Relaxed structures: CuInAl

Films of CuInAl with (110) faces were cut to different thicknesses. Each has the bulk's composition, and bare surfaces. Indices refer to the conventional cell of the ordered crystal (Fmmm). On the tetragonal axes of the simpler crystal in which Al and In aren't told apart, (110) is of the type {112}. The in-plane lattice was held at the bulk's, and all atoms relaxed.

The (110) surface of CuInAl (Fmmm), 4.4 Å film, relaxed in PBEsol (GPAW):
12
Lattice="9.0215 0 0 0 5.101 0 0 0 16.6098" pbc="T T F"
In 0 3.368 6.651
Al 3.002 3.637 7.145
Al 6.02 3.637 7.145
Cu 1.848 1.388 7.395
Cu 7.174 1.388 7.395
In 4.511 1.039 7.462
In 0 0.258 9.148
Cu 2.663 5.01 9.214
Cu 6.359 5.01 9.214
Al 1.509 2.761 9.465
Al 7.513 2.761 9.465
In 4.511 3.03 9.959

The (110) surface of CuInAl (Fmmm), 6.6 Å film, relaxed in PBEsol (GPAW):
18
Lattice="9.0215 0 0 0 5.101 0 0 0 18.8089" pbc="T T F"
In 0 2.579 6.405
Cu 2.21 1.379 7.307
Cu 6.812 1.379 7.307
Al 3.02 3.81 7.331
Al 6.001 3.81 7.331
In 0 5.045 7.807
In 4.511 1.32 8.503
Cu 2.244 0.015 9.404
Cu 6.777 0.015 9.404
Al 1.38 2.565 9.404
Al 7.642 2.565 9.404
In 4.511 3.81 10.306
In 0 0.085 11.002
Al 3.02 1.32 11.478
Al 6.001 1.32 11.478
Cu 2.21 3.752 11.502
Cu 6.812 3.752 11.502
In 0 2.551 12.404

The (110) surface of CuInAl (Fmmm), 8.8 Å film, relaxed in PBEsol (GPAW):
24
Lattice="9.0215 0 0 0 5.101 0 0 0 21.0081" pbc="T T F"
In 0 2.625 6.457
In 4.511 1.016 6.911
Al 2.807 3.811 7.399
Al 6.214 3.811 7.399
Cu 2.131 1.437 7.452
Cu 6.891 1.437 7.452
In 0 5.079 7.836
Cu 2.148 0.044 9.476
Cu 6.874 0.044 9.476
Al 1.363 2.535 9.598
Al 7.658 2.535 9.598
In 4.511 3.878 9.87
In 0 5.085 11.138
Al 3.148 1.327 11.41
Al 5.874 1.327 11.41
Cu 2.363 3.818 11.532
Cu 6.659 3.818 11.532
In 4.511 3.884 13.173
Al 1.704 0.052 13.609
Al 7.318 0.052 13.609
Cu 2.38 2.425 13.556
Cu 6.642 2.425 13.556
In 0 2.846 14.097
In 4.511 1.237 14.551
